Computed properties of V5Se3S (Cm)

V5Se3S was modelled from V5Se4 (I4/m) by replacing 25% of the Se by S in an ordered pattern.

How was it computed?
r2SCAN: meta-GGA DFT (our DFT code), gave the structure
HSE06: hybrid DFT (our DFT code), at the r2SCAN geometry
PBEsol: plane-wave DFT (our DFT code), relaxed for itself
MACE-MPA-0: machine-learned potential, relaxed for itself

Computing times, on virtual CPUs of a shared AMD EPYC server
Method | k-points | One run
r2SCAN (our DFT code) | 10×10×10 | 3.4 min on 2 CPUs
r2SCAN (VASP) | 10×10×10 | not given
PBEsol (our DFT code) | 10×10×10 | 4.1 min on 1 CPU
HISS (our DFT code) | 10×10×10 | 4.4 min on 16 CPUs
HSE06 (our DFT code) | 10×10×10 | 3 min on 16 CPUs
MACE-MPA-0 | n/a | under 1 s on 1 CPU
One run is the wall time to compute the 9-atom cell from scratch, at fixed geometry with those k-points, plus any analysis of its bands, orbitals and charges, which differs between methods.

The formation energy's elemental references include the S8 molecule. HSE06 tends to make a metal's bands too wide and its moments too large, so a GGA is often nearer to measurement. The density of states is a broadened average over interpolated bands, and can be 20% or more from the value at the Fermi level itself.

Where are the atoms?
The crystal is monoclinic (Cm). Its primitive cell in POSCAR format:
V5Se3S
1.0
0 0 -3.2904
4.6704 -4.5676 -1.6452
-4.6151 -4.5122 1.6452
V S Se
5 1 3
Direct
0.999 0.0015 0.9996
0.6199 0.0828 0.3226
0.3801 0.931 0.6912
0.6897 0.6889 0.0683
0.3055 0.307 0.9181
0.7355 0.1977 0.6687
0.2725 0.7922 0.3372
0.9363 0.345 0.2177
0.0614 0.6538 0.7766

What does the calculation predict?
Property | r2SCAN | HSE06 | PBEsol | MACE-MPA-0
Formation energy (eV/atom) | −0.811 | n/a | −0.798 | −0.683
Volume per atom (Å³) | 15.41 | n/a | 14.86 | 15.41
Density of states within 0.4 eV of E_F (states/eV per atom) | 0.67 | 0.46 | 0.69 | n/a

It has no band gap in r2SCAN, and the states at the Fermi level are mainly V d. It has none in HISS or HSE06 either.

What is known of its stability?
At 0 K, MACE-MPA-0 finds no imaginary vibration in a supercell of 18 atoms. Its r2SCAN energy of mixing from V5Se4 and V5S4 in the I4/m structure is +5 meV/atom.